Crystal record: TiVO4 (P212121)

This crystal was modelled from TiO2 (Pbca) by replacing 50% of the Ti by V in an ordered pattern.

r2SCAN: meta-GGA DFT (our DFT code), gave the structure
HSE06: hybrid DFT (our DFT code), at the r2SCAN geometry
PBEsol: plane-wave DFT (our DFT code), relaxed for itself

Computing times, on virtual CPUs of a shared AMD EPYC server
Method | k-points | One run
r2SCAN (our DFT code) | 6×3×6 | 4.2 min on 4 CPUs
r2SCAN (VASP) | 6×3×6 | not given
PBEsol (our DFT code) | 6×3×6 | 2 min on 2 CPUs
r2SCAN (our DFT code, second run) | 6×3×6 | 1.9 min on 2 CPUs
HSE06 (our DFT code) | 6×3×6 | 4.4 min on 16 CPUs
HSE12s (our DFT code) | 6×3×6 | 2.5 min on 16 CPUs
PBEsol+DMFT (w2dynamics) | 8×6×4 | not given
One run is the wall time to compute the 24-atom cell from scratch, at fixed geometry with those k-points, plus any analysis of its bands, orbitals and charges, which differs between methods. DMFT's k-points and times are for primitive cells, which can have fewer atoms, and one run covers its bands and all the iterations of its loop.

The density of states is a broadened average over interpolated bands, and can be 20% or more from the value at the Fermi level itself. Bulk TiVO4 was computed with parallel spins. At its relaxed geometry under PBEsol, one antiparallel start ends about 60 meV per magnetic atom higher, and no other order was tried.

Orthorhombic, P212121 (No. 19), with a = 5.125 Å, b = 5.380 Å, c = 9.111 Å
O 4a (0.225, 0.364, 0.479), 4a (0.288, 0.138, 0.021), 4a (0.062, 0.611, 0.262), 4a (0.058, 0.102, 0.746)
V 4a (0.608, 0.167, 0.125)
Ti 4a (0.094, 0.855, 0.118)

At 0 K, the machine-learned potential MACE-MPA-0 finds no imaginary vibration at the zone centre. Its r2SCAN energy of mixing from TiO2 and VO2 in the Pbca structure is +13 meV/atom.

Property | Method and value
Band gap (eV) | r2SCAN gives 0.28, HSE06 gives 2.23, PBEsol gives 0.00
Formation energy (eV/atom) | r2SCAN gives −2.962, PBEsol gives −2.758
Spin moment per atom (μB) | r2SCAN gives 0.17, HSE06 gives 0.17, PBEsol gives 0.17
Volume per atom (Å³) | r2SCAN gives 10.47, PBEsol gives 10.27
Density of states within 0.4 eV of E_F (states/eV per atom) | PBEsol gives 0.32

The r2SCAN gap is so narrow that the bands may be crossed or inverted. The hybrid HSE12s in our DFT code disagrees on the band gap, giving 3.00 eV. Dynamical mean-field theory (PBEsol+DMFT in w2dynamics; U = 5.8 eV and J = 0.64 eV on V d; a static U of 8 eV on O p) describes the paramagnet at 600 K. Such results depend on U and J, and a gap is typically 0.6 eV off. The paramagnet is an insulator, whose states are 83% V d just below the gap and 77% just above. It has a gap of about 0.3 eV and unscreened d moments of up to 1.0 μB.

A sample of this composition has been made, with a cell that fits P42/mnm (quoted by Hiroi, 2015).